Relaxed structures: VCo2

In VCo2, every V atom was replaced by Mn or Nb. Each began in the structure of VCo2, and the atoms and the lattice relaxed within its symmetry.

VCo2 (P-3m1), spin-polarized, relaxed in PBEsol (GPAW):
{"group": "P-3m1", "cell": {"a": 2.504, "c": 6.105}, "sites": [["Co", "2d", "1/3", "2/3", 0.6626], ["V", "1a", 0, 0, 0]]}

NbCo2 (P-3m1), spin-polarized, relaxed in PBEsol (GPAW):
{"group": "P-3m1", "cell": {"a": 2.643, "c": 6.413}, "sites": [["Co", "2d", "1/3", "2/3", 0.6448], ["Nb", "1a", 0, 0, 0]]}

NbCo2 (P-3m1), held on the lattice of VCo2, spin-polarized, relaxed in PBEsol (GPAW):
{"group": "P-3m1", "cell": {"a": 2.504, "c": 6.105}, "sites": [["Co", "2d", "1/3", "2/3", 0.6483], ["Nb", "1a", 0, 0, 0]]}
